Relaxed structures: InAl2As2Sb

In InAl2As2Sb, every Sb atom was replaced by P or Bi. Each began in the structure of InAl2As2Sb, and the atoms and the lattice relaxed within its symmetry.

InAl2As2Sb (P3m1), relaxed in LDA (GPAW):
{"group": "P3m1", "cell": {"a": 4.164, "c": 10.292}, "sites": [["Al", "1b", "1/3", "2/3", 0.9949], ["Al", "1c", "2/3", "1/3", 0.6859], ["As", "1a", 0, 0, 0.0644], ["As", "1b", "1/3", "2/3", 0.7568], ["In", "1a", 0, 0, 0.3164], ["Sb", "1c", "2/3", "1/3", 0.4316]]}

InAl2As2Sb (P3m1), relaxed in r2SCAN+SOC (our DFT code):
{"group": "P3m1", "cell": {"a": 4.208, "c": 10.436}, "sites": [["Al", "1b", "1/3", "2/3", 0.9939], ["Al", "1c", "2/3", "1/3", 0.6864], ["As", "1a", 0, 0, 0.0636], ["As", "1b", "1/3", "2/3", 0.7573], ["In", "1a", 0, 0, 0.3159], ["Sb", "1c", "2/3", "1/3", 0.4327]]}

InAl2As2P (P3m1), relaxed in r2SCAN (our DFT code):
{"group": "P3m1", "cell": {"a": 4.069, "c": 9.959}, "sites": [["Al", "1b", "1/3", "2/3", 0.9941], ["Al", "1c", "2/3", "1/3", 0.6671], ["As", "1a", 0, 0, 0.0732], ["As", "1b", "1/3", "2/3", 0.747], ["In", "1a", 0, 0, 0.3381], ["P", "1c", "2/3", "1/3", 0.4304]]}

InAl2As2P (P3m1), relaxed in PBEsol (our DFT code):
{"group": "P3m1", "cell": {"a": 4.062, "c": 9.932}, "sites": [["Al", "1b", "1/3", "2/3", 0.9944], ["Al", "1c", "2/3", "1/3", 0.6669], ["As", "1a", 0, 0, 0.0737], ["As", "1b", "1/3", "2/3", 0.7468], ["In", "1a", 0, 0, 0.3384], ["P", "1c", "2/3", "1/3", 0.4298]]}

InAl2As2P (P3m1), relaxed in LDA (GPAW):
{"group": "P3m1", "cell": {"a": 4.03, "c": 9.848}, "sites": [["Al", "1b", "1/3", "2/3", 0.9948], ["Al", "1c", "2/3", "1/3", 0.6667], ["As", "1a", 0, 0, 0.0742], ["As", "1b", "1/3", "2/3", 0.7469], ["In", "1a", 0, 0, 0.3383], ["P", "1c", "2/3", "1/3", 0.4291]]}

InAl2As2P (P3m1), relaxed in r2SCAN+SOC (our DFT code):
{"group": "P3m1", "cell": {"a": 4.069, "c": 9.957}, "sites": [["Al", "1b", "1/3", "2/3", 0.9941], ["Al", "1c", "2/3", "1/3", 0.6671], ["As", "1a", 0, 0, 0.0732], ["As", "1b", "1/3", "2/3", 0.747], ["In", "1a", 0, 0, 0.3381], ["P", "1c", "2/3", "1/3", 0.4304]]}

InAl2As2Bi (P3m1), relaxed in PBEsol (our DFT code):
{"group": "P3m1", "cell": {"a": 4.209, "c": 10.647}, "sites": [["Al", "1b", "1/3", "2/3", 0.9931], ["Al", "1c", "2/3", "1/3", 0.6942], ["As", "1a", 0, 0, 0.0597], ["As", "1b", "1/3", "2/3", 0.7605], ["Bi", "1c", "2/3", "1/3", 0.4363], ["In", "1a", 0, 0, 0.3061]]}

InAl2As2Bi (P3m1), relaxed in LDA (GPAW):
{"group": "P3m1", "cell": {"a": 4.182, "c": 10.496}, "sites": [["Al", "1b", "1/3", "2/3", 0.9941], ["Al", "1c", "2/3", "1/3", 0.693], ["As", "1a", 0, 0, 0.0607], ["As", "1b", "1/3", "2/3", 0.7598], ["Bi", "1c", "2/3", "1/3", 0.4348], ["In", "1a", 0, 0, 0.3076]]}

InAl2As2Bi (P3m1), relaxed in r2SCAN+SOC (our DFT code):
{"group": "P3m1", "cell": {"a": 4.224, "c": 10.667}, "sites": [["Al", "1b", "1/3", "2/3", 0.9927], ["Al", "1c", "2/3", "1/3", 0.6931], ["As", "1a", 0, 0, 0.0601], ["As", "1b", "1/3", "2/3", 0.7604], ["Bi", "1c", "2/3", "1/3", 0.4361], ["In", "1a", 0, 0, 0.3075]]}

InAl2As2Bi (P3m1), held on the lattice of InAl2As2Sb, relaxed in r2SCAN (our DFT code):
{"group": "P3m1", "cell": {"a": 4.21, "c": 10.431}, "sites": [["Al", "1b", "1/3", "2/3", 0.9941], ["Al", "1c", "2/3", "1/3", 0.6931], ["As", "1a", 0, 0, 0.0594], ["As", "1b", "1/3", "2/3", 0.7592], ["Bi", "1c", "2/3", "1/3", 0.4351], ["In", "1a", 0, 0, 0.3091]]}

InAl2As2Bi (P3m1), held on the lattice of InAl2As2Sb, relaxed in PBEsol (our DFT code):
{"group": "P3m1", "cell": {"a": 4.201, "c": 10.399}, "sites": [["Al", "1b", "1/3", "2/3", 0.9944], ["Al", "1c", "2/3", "1/3", 0.6958], ["As", "1a", 0, 0, 0.0579], ["As", "1b", "1/3", "2/3", 0.7589], ["Bi", "1c", "2/3", "1/3", 0.436], ["In", "1a", 0, 0, 0.307]]}

InAl2As2Bi (P3m1), held on the lattice of InAl2As2Sb, relaxed in LDA (GPAW):
{"group": "P3m1", "cell": {"a": 4.165, "c": 10.291}, "sites": [["Al", "1b", "1/3", "2/3", 0.995], ["Al", "1c", "2/3", "1/3", 0.6946], ["As", "1a", 0, 0, 0.0589], ["As", "1b", "1/3", "2/3", 0.7587], ["Bi", "1c", "2/3", "1/3", 0.435], ["In", "1a", 0, 0, 0.3079]]}

InAl2As2Bi (P3m1), held on the lattice of InAl2As2Sb, relaxed in r2SCAN+SOC (our DFT code):
{"group": "P3m1", "cell": {"a": 4.209, "c": 10.437}, "sites": [["Al", "1b", "1/3", "2/3", 0.9938], ["Al", "1c", "2/3", "1/3", 0.6942], ["As", "1a", 0, 0, 0.0587], ["As", "1b", "1/3", "2/3", 0.7591], ["Bi", "1c", "2/3", "1/3", 0.436], ["In", "1a", 0, 0, 0.3082]]}
